Relaxed structures: GeSi2N4

Hydrostatic pressure was applied to GeSi2N4. The atoms and the lattice relaxed at each pressure.

GeSi2N4 (Pm), at 5 GPa, relaxed in PBEsol (GPAW):
{"group": "Pm", "cell": {"a": 7.716, "b": 2.959, "c": 7.744, "beta": 119.72}, "sites": [["Ge", "1a", 0.2412, 0, 0.8331], ["Ge", "1b", 0.8236, 0.5, 0.5885], ["N", "1a", 0.3321, 0, 0.3066], ["N", "1a", 0.3379, 0, 0.6606], ["N", "1a", 0.6986, 0, 0.0283], ["N", "1a", 0.9749, 0, 0.6596], ["N", "1b", 0.0275, 0.5, 0.3271], ["N", "1b", 0.3012, 0.5, 0.9855], ["N", "1b", 0.6579, 0.5, 0.3202], ["N", "1b", 0.6672, 0.5, 0.7058], ["Si", "1a", 0.1712, 0, 0.4058], ["Si", "1a", 0.5949, 0, 0.7693], ["Si", "1b", 0.4056, 0.5, 0.2394], ["Si", "1b", 0.7662, 0.5, 0.1701]]}

GeSi2N4 (Pm), at 10 GPa, relaxed in PBEsol (GPAW):
{"group": "Pm", "cell": {"a": 7.646, "b": 2.942, "c": 7.699, "beta": 119.68}, "sites": [["Ge", "1a", 0.2426, 0, 0.8348], ["Ge", "1b", 0.8249, 0.5, 0.5866], ["N", "1a", 0.3325, 0, 0.3096], ["N", "1a", 0.3392, 0, 0.6619], ["N", "1a", 0.6972, 0, 0.0274], ["N", "1a", 0.9769, 0, 0.654], ["N", "1b", 0.0265, 0.5, 0.3267], ["N", "1b", 0.2967, 0.5, 0.9866], ["N", "1b", 0.6565, 0.5, 0.3189], ["N", "1b", 0.6709, 0.5, 0.7071], ["Si", "1a", 0.1699, 0, 0.4075], ["Si", "1a", 0.5968, 0, 0.769], ["Si", "1b", 0.4043, 0.5, 0.241], ["Si", "1b", 0.765, 0.5, 0.1689]]}

GeSi2N4 (Pm), at 15 GPa, relaxed in PBEsol (GPAW):
{"group": "Pm", "cell": {"a": 7.567, "b": 2.925, "c": 7.654, "beta": 119.56}, "sites": [["Ge", "1a", 0.407, 0, 0.1632], ["Ge", "1b", 0.2427, 0.5, 0.4164], ["N", "1a", 0.0196, 0, 0.6857], ["N", "1a", 0.3348, 0, 0.3554], ["N", "1a", 0.6688, 0, 0.9734], ["N", "1a", 0.6776, 0, 0.3359], ["N", "1b", 0.3006, 0.5, 0.0128], ["N", "1b", 0.3374, 0.5, 0.6833], ["N", "1b", 0.6999, 0.5, 0.6742], ["N", "1b", 0.9672, 0.5, 0.2895], ["Si", "1a", 0.7582, 0, 0.5897], ["Si", "1a", 0.8308, 0, 0.2306], ["Si", "1b", 0.1594, 0.5, 0.7576], ["Si", "1b", 0.596, 0.5, 0.8323]]}
